Orthorhombic TiGeSi2O8 from first principles

TiGeSi2O8 was derived from SnSiO4 (I41md; itself made from SnO2 by substitution) by replacing 50% of the Sn by Ge in an ordered pattern, then replacing Sn by Ti.

r2SCAN: meta-GGA DFT (VASP), gave the structure
PBEsol: plane-wave DFT (Quantum ESPRESSO), relaxed for itself
MACE-MPA-0: machine-learned potential, relaxed for itself

Computing times, on virtual CPUs of a shared Intel Xeon server
Method | k-points | One run
r2SCAN (VASP) | 6×6×6 | not given
r2SCAN (GPAW) | 6×6×6 | 3.9 min on 8 CPUs
PBEsol (Quantum ESPRESSO) | 6×6×6 | not given
MS2 (GPAW) | 6×6×6 | 12 min on 2 CPUs
MACE-MPA-0 | n/a | under 1 s on 1 CPU
One run is the wall time to compute the 12-atom cell from scratch, at fixed geometry with those k-points, plus any analysis of its bands, orbitals and charges, which differs between methods.

Orthorhombic, Imm2 (No. 44), with a = 6.109 Å, b = 6.184 Å, c = 5.624 Å
O 4d (0, 0.308, 0.261), 4c (0.194, 0, 0.481), 4d (0, 0.310, 0.736), 4c (0.197, 0, 0.020)
Si 2a (0, 0, 0.252), 2b (1/2, 0, 0.003)
Ge 2b (1/2, 0, 0.498)
Ti 2a (0, 0, 0.753)

Ti has 6 O at 1.92 to 1.93 Å; Si has 6 O at 1.75 to 1.90 Å; Ge has 6 O at 1.87 to 1.90 Å.

Property | Method and value
Band gap (eV) | r2SCAN gives 2.27, PBEsol gives 1.78
Formation energy (eV/atom) | r2SCAN gives −2.699, PBEsol gives −2.563, MACE-MPA-0 gives −2.588
Volume per atom (Å³) | r2SCAN gives 8.85, PBEsol gives 8.84, MACE-MPA-0 gives 9.09
Bulk modulus (GPa) | MACE-MPA-0 gives 239
Harmonic-mean electron mass (m_e) | r2SCAN gives 1.506, PBEsol gives 1.346
Harmonic-mean hole mass (m_e) | r2SCAN gives 1.44, PBEsol gives 1.44

In r2SCAN the gap is direct; the valence edge is mainly O p; the conduction edge is mainly Ti d.

At 0 K, MACE-MPA-0 finds no imaginary vibration at the zone centre.